Relaxed structures: SnSiGe2

In SnSiGe2, every Si atom was replaced by Hf or Pb. Each began in the structure of SnSiGe2, and the atoms and the lattice relaxed within its symmetry.

SnHfGe2 (R3m), relaxed in PBE:
{"group": "R3m", "cell": {"a": 4.346, "c": 21.645}, "sites": [["Ge", "3a", 0, 0, 0.126], ["Ge", "3a", 0, 0, 0.6233], ["Hf", "3a", 0, 0, 0.4993], ["Sn", "3a", 0, 0, 0.0014]]}
